Relaxed structures: BN

Hydrostatic pressure was applied to BN. The atoms and the lattice relaxed at each pressure.

BN (P63mc), relaxed in PW91 (ABINIT):
{"group": "P6_3mc", "cell": {"a": 2.553, "c": 4.222}, "sites": [["B", "2b", "1/3", "2/3", 0.4998], ["N", "2b", "1/3", "2/3", 0.1252]]}

BN (P63mc), at 3 GPa, relaxed in PBEsol (VASP):
{"group": "P6_3mc", "cell": {"a": 2.536, "c": 4.195}, "sites": [["B", "2b", "1/3", "2/3", 0.4997], ["N", "2b", "1/3", "2/3", 0.1253]]}

BN (P63mc), at 3 GPa, relaxed in PW91 (ABINIT):
{"group": "P6_3mc", "cell": {"a": 2.546, "c": 4.211}, "sites": [["B", "2b", "1/3", "2/3", 0.4998], ["N", "2b", "1/3", "2/3", 0.1252]]}

BN (P63mc), at 3 GPa, relaxed in r2SCAN+D3(BJ) (GPAW):
{"group": "P6_3mc", "cell": {"a": 2.53, "c": 4.186}, "sites": [["B", "2b", "1/3", "2/3", 0.4997], ["N", "2b", "1/3", "2/3", 0.1253]]}

BN (P63mc), at 6 GPa, relaxed in PBEsol (VASP):
{"group": "P6_3mc", "cell": {"a": 2.53, "c": 4.185}, "sites": [["B", "2b", "1/3", "2/3", 0.4997], ["N", "2b", "1/3", "2/3", 0.1253]]}

BN (P63mc), at 6 GPa, relaxed in PW91 (ABINIT):
{"group": "P6_3mc", "cell": {"a": 2.539, "c": 4.2}, "sites": [["B", "2b", "1/3", "2/3", 0.4998], ["N", "2b", "1/3", "2/3", 0.1253]]}

BN (P63mc), at 6 GPa, relaxed in r2SCAN+D3(BJ) (GPAW):
{"group": "P6_3mc", "cell": {"a": 2.524, "c": 4.176}, "sites": [["B", "2b", "1/3", "2/3", 0.4997], ["N", "2b", "1/3", "2/3", 0.1253]]}

BN (P63mc), at 9 GPa, relaxed in PBEsol (VASP):
{"group": "P6_3mc", "cell": {"a": 2.523, "c": 4.175}, "sites": [["B", "2b", "1/3", "2/3", 0.4996], ["N", "2b", "1/3", "2/3", 0.1254]]}

BN (P63mc), at 9 GPa, relaxed in PW91 (ABINIT):
{"group": "P6_3mc", "cell": {"a": 2.533, "c": 4.19}, "sites": [["B", "2b", "1/3", "2/3", 0.4997], ["N", "2b", "1/3", "2/3", 0.1253]]}

BN (P63mc), at 9 GPa, relaxed in r2SCAN+D3(BJ) (GPAW):
{"group": "P6_3mc", "cell": {"a": 2.518, "c": 4.166}, "sites": [["B", "2b", "1/3", "2/3", 0.4997], ["N", "2b", "1/3", "2/3", 0.1253]]}
